Relaxed structures: MnFeNi2

Films of MnFeNi2 with (100) faces were cut to different thicknesses. Each has the bulk's composition, and bare surfaces. The in-plane lattice was held at the bulk's, and all atoms relaxed.

MnFeNi2 (I-4m2), spin-polarized, relaxed in PBE (VASP):
{"group": "I-4m2", "cell": {"a": 3.553, "c": 7.487}, "sites": [["Fe", "2a", 0, 0, 0], ["Mn", "2c", 0, 0.5, 0.25], ["Ni", "2b", 0, 0, 0.5], ["Ni", "2d", 0, 0.5, 0.75]]}

The (100) surface of MnFeNi2 (I-4m2), 3.6 Å film, spin-polarized, relaxed in PBE (VASP):
8
Lattice="3.5527 0 0 0 7.4868 0 0 0 14.7763" pbc="T T F"
Mn 0 5.781 6.116
Fe 1.776 3.426 6.545
Ni 1.776 0.224 6.77
Ni 0 1.799 6.978
Ni 1.776 5.542 7.798
Ni 0 3.967 8.006
Fe 0 7.169 8.232
Mn 1.776 2.038 8.66

The (100) surface of MnFeNi2 (I-4m2), 5.3 Å film, spin-polarized, relaxed in PBE (VASP):
12
Lattice="3.5527 0 0 0 7.4868 0 0 0 16.5526" pbc="T T F"
Mn 0 5.672 6.427
Ni 1.776 0.035 6.628
Ni 0 1.866 6.597
Fe 1.776 3.631 6.575
Mn 1.776 1.912 8.276
Ni 0 3.797 8.276
Ni 1.776 5.585 8.276
Fe 0 7.474 8.276
Ni 1.776 0.035 9.925
Ni 0 1.866 9.956
Fe 1.776 3.631 9.978
Mn 0 5.672 10.126

The (100) surface of MnFeNi2 (I-4m2), 7.1 Å film, spin-polarized, relaxed in PBE (VASP):
16
Lattice="3.5527 0 0 0 7.4868 0 0 0 18.3289" pbc="T T F"
Mn 0 5.676 6.382
Ni 1.776 0.065 6.618
Ni 0 1.859 6.62
Fe 1.776 3.604 6.615
Ni 1.776 5.607 8.198
Fe 0 0 8.25
Mn 1.776 1.885 8.35
Ni 0 3.763 8.259
Mn 0 5.629 9.979
Ni 1.776 0.02 10.07
Ni 0 1.864 10.131
Fe 1.776 3.744 10.079
Ni 0 3.809 11.711
Ni 1.776 5.602 11.709
Fe 0 7.347 11.714
Mn 1.776 1.932 11.947
